Relaxed structures: Ni3Ge

In Ni3Ge, one Ge atom in 8 was replaced by Zn, In or Bi. All runs used one cell of 32 atoms, in which the atoms and the lattice relaxed.

Ni3Ge (Pm-3m), relaxed in r2SCAN+SOC (our DFT code):
{"group": "Pm-3m", "cell": {"a": 3.533}, "sites": [["Ge", "1a", 0, 0, 0], ["Ni", "3c", 0, 0.5, 0.5]]}

Ni3Ge (Pm-3m), relaxed in HSE12s (our DFT code):
{"group": "Pm-3m", "cell": {"a": 3.517}, "sites": [["Ge", "1a", 0, 0, 0], ["Ni", "3c", 0, 0.5, 0.5]]}

Zn substituting for Ge in Ni3Ge (Pm-3m), 1 in 8, relaxed in r2SCAN (our DFT code):
{"group": "Pm-3m", "cell": {"a": 7.064}, "sites": [["Ge", "1b", 0.5, 0.5, 0.5], ["Ge", "3c", 0, 0.5, 0.5], ["Ge", "3d", 0, 0, 0.5], ["Ni", "12i", 0, 0.2509, 0.2509], ["Ni", "12j", 0.2504, 0.2504, 0.5], ["Zn", "1a", 0, 0, 0]]}

Zn substituting for Ge in Ni3Ge (Pm-3m), 1 in 8, relaxed in PBEsol (our DFT code):
{"group": "Pm-3m", "cell": {"a": 7.048}, "sites": [["Ge", "1b", 0.5, 0.5, 0.5], ["Ge", "3c", 0, 0.5, 0.5], ["Ge", "3d", 0, 0, 0.5], ["Ni", "12i", 0, 0.2509, 0.2509], ["Ni", "12j", 0.2504, 0.2504, 0.5], ["Zn", "1a", 0, 0, 0]]}

Zn substituting for Ge in Ni3Ge (Pm-3m), 1 in 8, relaxed in BEEF-vdW (VASP):
{"group": "Pm-3m", "cell": {"a": 7.185}, "sites": [["Ge", "1b", 0.5, 0.5, 0.5], ["Ge", "3c", 0, 0.5, 0.5], ["Ge", "3d", 0, 0, 0.5], ["Ni", "12i", 0, 0.2512, 0.2512], ["Ni", "12j", 0.2505, 0.2505, 0.5], ["Zn", "1a", 0, 0, 0]]}

Zn substituting for Ge in Ni3Ge (Pm-3m), 1 in 8, relaxed in r2SCAN+SOC (our DFT code):
{"group": "Pm-3m", "cell": {"a": 7.064}, "sites": [["Ge", "1b", 0.5, 0.5, 0.5], ["Ge", "3c", 0, 0.5, 0.5], ["Ge", "3d", 0, 0, 0.5], ["Ni", "12i", 0, 0.2509, 0.2509], ["Ni", "12j", 0.2504, 0.2504, 0.5], ["Zn", "1a", 0, 0, 0]]}

Zn substituting for Ge in Ni3Ge (Pm-3m), 1 in 8, relaxed in HSE06 (our DFT code):
{"group": "Pm-3m", "cell": {"a": 7.062}, "sites": [["Ge", "1b", 0.5, 0.5, 0.5], ["Ge", "3c", 0, 0.5, 0.5], ["Ge", "3d", 0, 0, 0.5], ["Ni", "12i", 0, 0.2518, 0.2518], ["Ni", "12j", 0.2507, 0.2507, 0.5], ["Zn", "1a", 0, 0, 0]]}

Zn substituting for Ge in Ni3Ge (Pm-3m), 1 in 8, relaxed in HSE12s (our DFT code):
{"group": "Pm-3m", "cell": {"a": 7.041}, "sites": [["Ge", "1b", 0.5, 0.5, 0.5], ["Ge", "3c", 0, 0.5, 0.5], ["Ge", "3d", 0, 0, 0.5], ["Ni", "12i", 0, 0.2508, 0.2508], ["Ni", "12j", 0.2499, 0.2499, 0.5], ["Zn", "1a", 0, 0, 0]]}

In substituting for Ge in Ni3Ge (Pm-3m), 1 in 8, relaxed in r2SCAN (our DFT code):
{"group": "Pm-3m", "cell": {"a": 7.107}, "sites": [["Ge", "1b", 0.5, 0.5, 0.5], ["Ge", "3c", 0, 0.5, 0.5], ["Ge", "3d", 0, 0, 0.5], ["In", "1a", 0, 0, 0], ["Ni", "12i", 0, 0.2566, 0.2566], ["Ni", "12j", 0.2518, 0.2518, 0.5]]}

In substituting for Ge in Ni3Ge (Pm-3m), 1 in 8, relaxed in PBEsol (our DFT code):
{"group": "Pm-3m", "cell": {"a": 7.091}, "sites": [["Ge", "1b", 0.5, 0.5, 0.5], ["Ge", "3c", 0, 0.5, 0.5], ["Ge", "3d", 0, 0, 0.5], ["In", "1a", 0, 0, 0], ["Ni", "12i", 0, 0.2564, 0.2564], ["Ni", "12j", 0.2517, 0.2517, 0.5]]}

In substituting for Ge in Ni3Ge (Pm-3m), 1 in 8, relaxed in BEEF-vdW (VASP):
{"group": "Pm-3m", "cell": {"a": 7.228}, "sites": [["Ge", "1b", 0.5, 0.5, 0.5], ["Ge", "3c", 0, 0.5, 0.5], ["Ge", "3d", 0, 0, 0.5], ["In", "1a", 0, 0, 0], ["Ni", "12i", 0, 0.2566, 0.2566], ["Ni", "12j", 0.2518, 0.2518, 0.5]]}

In substituting for Ge in Ni3Ge (Pm-3m), 1 in 8, relaxed in r2SCAN+SOC (our DFT code):
{"group": "Pm-3m", "cell": {"a": 7.108}, "sites": [["Ge", "1b", 0.5, 0.5, 0.5], ["Ge", "3c", 0, 0.5, 0.5], ["Ge", "3d", 0, 0, 0.5], ["In", "1a", 0, 0, 0], ["Ni", "12i", 0, 0.2565, 0.2565], ["Ni", "12j", 0.2518, 0.2518, 0.5]]}

In substituting for Ge in Ni3Ge (Pm-3m), 1 in 8, relaxed in HSE06 (our DFT code):
{"group": "Pm-3m", "cell": {"a": 7.102}, "sites": [["Ge", "1b", 0.5, 0.5, 0.5], ["Ge", "3c", 0, 0.5, 0.5], ["Ge", "3d", 0, 0, 0.5], ["In", "1a", 0, 0, 0], ["Ni", "12i", 0, 0.2569, 0.2569], ["Ni", "12j", 0.2519, 0.2519, 0.5]]}

In substituting for Ge in Ni3Ge (Pm-3m), 1 in 8, relaxed in HSE12s (our DFT code):
{"group": "Pm-3m", "cell": {"a": 7.08}, "sites": [["Ge", "1b", 0.5, 0.5, 0.5], ["Ge", "3c", 0, 0.5, 0.5], ["Ge", "3d", 0, 0, 0.5], ["In", "1a", 0, 0, 0], ["Ni", "12i", 0, 0.2571, 0.2571], ["Ni", "12j", 0.252, 0.252, 0.5]]}

Bi substituting for Ge in Ni3Ge (Pm-3m), 1 in 8, relaxed in r2SCAN (our DFT code):
{"group": "Pm-3m", "cell": {"a": 7.132}, "sites": [["Bi", "1a", 0, 0, 0], ["Ge", "1b", 0.5, 0.5, 0.5], ["Ge", "3c", 0, 0.5, 0.5], ["Ge", "3d", 0, 0, 0.5], ["Ni", "12i", 0, 0.2587, 0.2587], ["Ni", "12j", 0.2519, 0.2519, 0.5]]}

Bi substituting for Ge in Ni3Ge (Pm-3m), 1 in 8, relaxed in PBEsol (our DFT code):
{"group": "Pm-3m", "cell": {"a": 7.115}, "sites": [["Bi", "1a", 0, 0, 0], ["Ge", "1b", 0.5, 0.5, 0.5], ["Ge", "3c", 0, 0.5, 0.5], ["Ge", "3d", 0, 0, 0.5], ["Ni", "12i", 0, 0.2585, 0.2585], ["Ni", "12j", 0.2519, 0.2519, 0.5]]}

Bi substituting for Ge in Ni3Ge (Pm-3m), 1 in 8, relaxed in BEEF-vdW (VASP):
{"group": "Pm-3m", "cell": {"a": 7.253}, "sites": [["Bi", "1a", 0, 0, 0], ["Ge", "1b", 0.5, 0.5, 0.5], ["Ge", "3c", 0, 0.5, 0.5], ["Ge", "3d", 0, 0, 0.5], ["Ni", "12i", 0, 0.259, 0.259], ["Ni", "12j", 0.252, 0.252, 0.5]]}

Bi substituting for Ge in Ni3Ge (Pm-3m), 1 in 8, relaxed in r2SCAN+SOC (our DFT code):
{"group": "Pm-3m", "cell": {"a": 7.133}, "sites": [["Bi", "1a", 0, 0, 0], ["Ge", "1b", 0.5, 0.5, 0.5], ["Ge", "3c", 0, 0.5, 0.5], ["Ge", "3d", 0, 0, 0.5], ["Ni", "12i", 0, 0.2587, 0.2587], ["Ni", "12j", 0.252, 0.252, 0.5]]}

Bi substituting for Ge in Ni3Ge (Pm-3m), 1 in 8, relaxed in HSE06 (our DFT code):
{"group": "Pm-3m", "cell": {"a": 7.122}, "sites": [["Bi", "1a", 0, 0, 0], ["Ge", "1b", 0.5, 0.5, 0.5], ["Ge", "3c", 0, 0.5, 0.5], ["Ge", "3d", 0, 0, 0.5], ["Ni", "12i", 0, 0.2582, 0.2582], ["Ni", "12j", 0.2519, 0.2519, 0.5]]}

Bi substituting for Ge in Ni3Ge (Pm-3m), 1 in 8, relaxed in HSE12s (our DFT code):
{"group": "Pm-3m", "cell": {"a": 7.098}, "sites": [["Bi", "1a", 0, 0, 0], ["Ge", "1b", 0.5, 0.5, 0.5], ["Ge", "3c", 0, 0.5, 0.5], ["Ge", "3d", 0, 0, 0.5], ["Ni", "12i", 0, 0.2583, 0.2583], ["Ni", "12j", 0.252, 0.252, 0.5]]}
